Relaxed structures: SiGe

In SiGe, one Ge atom in 12 (next to 1 Ge and 3 Si) was replaced by C or Bi. All runs used one cell of 24 atoms, in which the atoms and the lattice relaxed.

SiGe (P2/m), relaxed in PBE (GPAW):
{"group": "P2/m", "cell": {"a": 6.874, "b": 3.971, "c": 9.712, "beta": 90.02}, "sites": [["Ge", "2m", 0.3345, 0, 0.7064], ["Ge", "2n", 0.1672, 0.5, 0.2964], ["Ge", "2n", 0.1714, 0.5, 0.0406], ["Si", "2m", 0.0004, 0, 0.6219], ["Si", "2m", 0.3381, 0, 0.9578], ["Si", "2n", 0.4999, 0.5, 0.6214]]}

C substituting for Ge (next to 1 Ge and 3 Si) in SiGe (P2/m), 1 in 12, relaxed in PBE (GPAW):
24
Lattice="-6.7502 3.9014 -0.0034 6.7502 3.9014 0.0034 -0.0048 3.9014 -9.5347" pbc="T T T"
Si -2.277 7.781 -9.142
Si 4.473 7.825 -9.138
Ge 1.157 9.753 -9.127
Ge 1.143 5.852 -8.826
C 1.124 5.852 -6.694
Ge -2.249 7.798 -6.731
Ge 4.501 7.808 -6.727
Ge 1.114 9.753 -6.69
Si 0.151 4.166 -6.041
Si 3.073 5.852 -6.018
Si 0.151 7.539 -6.041
Si -3.381 5.852 -5.938
Si 0.035 3.961 -3.689
Si 0.035 7.743 -3.689
Si -3.381 5.852 -3.609
Si 3.29 5.852 -3.625
Ge -1.113 1.951 -2.995
Ge -1.132 5.852 -2.81
Ge -4.516 3.933 -2.737
Ge 2.234 3.87 -2.733
Ge -1.1 1.951 -0.432
Ge -1.157 5.852 -0.367
Si -4.491 3.941 -0.311
Si 2.259 3.862 -0.308

Bi substituting for Ge (next to 1 Ge and 3 Si) in SiGe (P2/m), 1 in 12, relaxed in PBE (GPAW):
24
Lattice="-6.9529 4.0114 0.0126 6.9529 4.0114 -0.0126 0.0179 4.0114 -9.7994" pbc="T T T"
Ge 1.223 6.017 -9.669
Si -2.335 8.033 -9.383
Si 4.618 8.013 -9.395
Ge 1.212 10.029 -9.423
Bi 1.165 6.017 -6.92
Ge -2.326 8.008 -6.931
Ge 4.627 8.038 -6.944
Ge 1.197 10.029 -6.911
Si -3.462 6.017 -6.064
Si -0.091 3.839 -6.004
Si 3.672 6.017 -6.033
Si -0.091 8.195 -6.004
Si -3.468 6.017 -3.694
Si 3.502 6.017 -3.7
Si -0.003 3.991 -3.65
Si -0.003 8.043 -3.65
Ge -1.175 2.006 -2.852
Ge -4.612 4.004 -2.891
Ge 2.341 4.019 -2.904
Ge -1.161 6.017 -2.904
Si 2.385 4.046 -0.454
Ge -1.236 2.006 -0.376
Si -4.568 3.977 -0.441
Ge -1.194 6.017 -0.396
